Relaxed structures: SrRh2Ga2

In SrRh2Ga2, every Rh atom was replaced by Co or Au. Each began in the structure of SrRh2Ga2, and the atoms and the lattice relaxed within its symmetry.

SrRh2Ga2 (Fddd), relaxed in r2SCAN:
{"group": "Fddd", "origin": 2, "cell": {"a": 5.784, "b": 10.507, "c": 13.396}, "sites": [["Ga", "16f", 0.125, 0.3051, 0.125], ["Rh", "16g", 0.125, 0.125, 0.0081], ["Sr", "8b", 0.125, 0.125, 0.625]]}

SrRh2Ga2 (Fddd), relaxed in PBEsol:
{"group": "Fddd", "origin": 2, "cell": {"a": 5.675, "b": 10.435, "c": 13.421}, "sites": [["Ga", "16f", 0.125, 0.3077, 0.125], ["Rh", "16g", 0.125, 0.125, 0.01], ["Sr", "8b", 0.125, 0.125, 0.625]]}

SrCo2Ga2 (Fddd), relaxed in PBEsol:
{"group": "Fddd", "origin": 2, "cell": {"a": 5.586, "b": 10.082, "c": 12.579}, "sites": [["Co", "16g", 0.125, 0.125, 0.0125], ["Ga", "16f", 0.125, 0.3099, 0.125], ["Sr", "8b", 0.125, 0.125, 0.625]]}

SrAu2Ga2 (Fddd), unstable to distortion according to a learned potential, relaxed in PBEsol:
{"group": "Fddd", "origin": 2, "cell": {"a": 5.83, "b": 11.056, "c": 13.756}, "sites": [["Au", "16g", 0.125, 0.125, 0.0207], ["Ga", "16f", 0.125, 0.3222, 0.125], ["Sr", "8b", 0.125, 0.125, 0.625]]}

SrAu2Ga2 (Fddd), held on the lattice of SrRh2Ga2, relaxed in r2SCAN:
{"group": "Fddd", "origin": 2, "cell": {"a": 5.784, "b": 10.509, "c": 13.393}, "sites": [["Au", "16g", 0.125, 0.125, 0.0213], ["Ga", "16f", 0.125, 0.328, 0.125], ["Sr", "8b", 0.125, 0.125, 0.625]]}

SrAu2Ga2 (Fddd), held on the lattice of SrRh2Ga2, relaxed in PBEsol:
{"group": "Fddd", "origin": 2, "cell": {"a": 5.679, "b": 10.437, "c": 13.412}, "sites": [["Au", "16g", 0.125, 0.125, 0.0222], ["Ga", "16f", 0.125, 0.3298, 0.125], ["Sr", "8b", 0.125, 0.125, 0.625]]}
